Relaxed structures: BiSeCl

Films of BiSeCl with (010) faces were cut to different thicknesses. Each has the bulk's composition, and bare surfaces. Indices refer to the conventional cell of the ordered crystal (Pnma). The in-plane lattice was held at the bulk's, and all atoms relaxed.

BiSeCl (Pnma), relaxed in PBE:
{"group": "Pnma", "cell": {"a": 12.882, "b": 4.158, "c": 7.803}, "sites": [["Bi", "4c", 0.126, 0.25, 0.9301], ["Cl", "4c", 0.2479, 0.25, 0.5989], ["Se", "4c", 0.0041, 0.75, 0.7798]]}

The (010) surface of BiSeCl (Pnma), 4.2 Å film, relaxed in PBE:
12
Lattice="7.7983 0 0 0 12.8838 0 0 0 15.0791" pbc="T T F"
Cl 0.702 3.232 6.417
Cl 3.197 9.674 6.417
Se 6.041 0.084 6.717
Se 5.656 6.526 6.717
Bi 3.611 4.742 6.857
Bi 0.288 11.184 6.857
Bi 7.51 1.7 8.222
Bi 4.187 8.142 8.222
Se 2.142 6.358 8.362
Se 1.757 12.8 8.362
Cl 4.601 3.209 8.662
Cl 7.097 9.651 8.662

The (010) surface of BiSeCl (Pnma), 6.2 Å film, relaxed in PBE:
18
Lattice="7.7983 0 0 0 12.8838 0 0 0 17.1581" pbc="T T F"
Se 6.181 0.215 6.51
Se 5.517 6.657 6.51
Cl 1.191 2.989 6.6
Bi 3.634 4.918 6.596
Cl 2.709 9.431 6.6
Bi 0.265 11.36 6.596
Bi 7.531 1.794 8.579
Cl 4.63 3.206 8.579
Se 2.19 6.2 8.579
Bi 4.166 8.236 8.579
Cl 7.067 9.648 8.579
Se 1.709 12.642 8.579
Se 6.181 0.215 10.648
Cl 1.191 2.989 10.558
Bi 3.634 4.918 10.562
Se 5.517 6.657 10.648
Cl 2.709 9.431 10.558
Bi 0.265 11.36 10.562

The (010) surface of BiSeCl (Pnma), 8.3 Å film, relaxed in PBE:
24
Lattice="7.7983 0 0 0 12.8838 0 0 0 19.2372" pbc="T T F"
Cl 0.88 3.021 6.37
Cl 3.019 9.463 6.37
Se 5.605 6.341 6.57
Se 6.092 12.783 6.57
Bi 3.504 4.666 6.699
Bi 0.395 11.108 6.699
Bi 7.391 1.575 8.231
Bi 4.307 8.017 8.231
Cl 4.505 2.987 8.429
Cl 7.193 9.429 8.429
Se 2.2 6.193 8.494
Se 1.699 12.635 8.494
Se 6.1 0.249 10.743
Se 5.598 6.691 10.743
Cl 0.605 3.455 10.808
Cl 3.294 9.897 10.808
Bi 3.492 4.867 11.006
Bi 0.408 11.309 11.006
Bi 7.403 1.776 12.538
Bi 4.294 8.218 12.538
Se 1.706 0.1 12.667
Se 2.193 6.542 12.667
Cl 4.779 3.421 12.868
Cl 6.918 9.863 12.868
